Relaxed structures: GaAl2N3

In GaAl2N3, one Ga atom in 4 was replaced by Si, Sn or Hg. All runs used one cell of 24 atoms, in which the atoms and the lattice relaxed.

GaAl2N3 (P3m1), relaxed in SCAN (GPAW):
{"group": "P3m1", "cell": {"a": 3.131, "c": 7.677}, "sites": [["Al", "1a", 0, 0, 0.3302], ["Al", "1c", "2/3", "1/3", 0.0036], ["Ga", "1b", "1/3", "2/3", 0.6658], ["N", "1a", 0, 0, 0.0835], ["N", "1b", "1/3", "2/3", 0.408], ["N", "1c", "2/3", "1/3", 0.7589]]}

Hg substituting for Ga in GaAl2N3 (P3m1), 1 in 4, spin-polarized, relaxed in PBEsol (VASP):
{"group": "P3m1", "cell": {"a": 6.291, "c": 7.799}, "sites": [["Al", "1b", "1/3", "2/3", 0.9975], ["Al", "1c", "2/3", "1/3", 0.3375], ["Al", "3d", 0.1688, 0.3376, 0.3256], ["Al", "3d", 0.337, 0.1685, 0.0099], ["Ga", "3d", 0.0026, 0.5013, 0.6651], ["Hg", "1a", 0, 0, 0.6507], ["N", "1a", 0, 0, 0.3735], ["N", "1b", "1/3", "2/3", 0.7538], ["N", "1c", "2/3", "1/3", 0.0965], ["N", "3d", 0.0014, 0.5007, 0.4129], ["N", "3d", 0.169, 0.338, 0.0804], ["N", "3d", 0.3658, 0.1829, 0.7696]]}

Hg substituting for Ga in GaAl2N3 (P3m1), 1 in 4, spin-polarized, relaxed in SCAN (GPAW):
{"group": "P3m1", "cell": {"a": 6.297, "c": 7.828}, "sites": [["Al", "1b", "1/3", "2/3", 0.9986], ["Al", "1c", "2/3", "1/3", 0.3363], ["Al", "3d", 0.1686, 0.3371, 0.3246], ["Al", "3d", 0.3367, 0.1683, 0.0107], ["Ga", "3d", 0.0027, 0.5014, 0.6647], ["Hg", "1a", 0, 0, 0.6482], ["N", "1a", 0, 0, 0.3725], ["N", "1b", "1/3", "2/3", 0.7567], ["N", "1c", "2/3", "1/3", 0.0964], ["N", "3d", 0.0013, 0.5007, 0.4106], ["N", "3d", 0.169, 0.3379, 0.081], ["N", "3d", 0.3624, 0.1812, 0.7722]]}
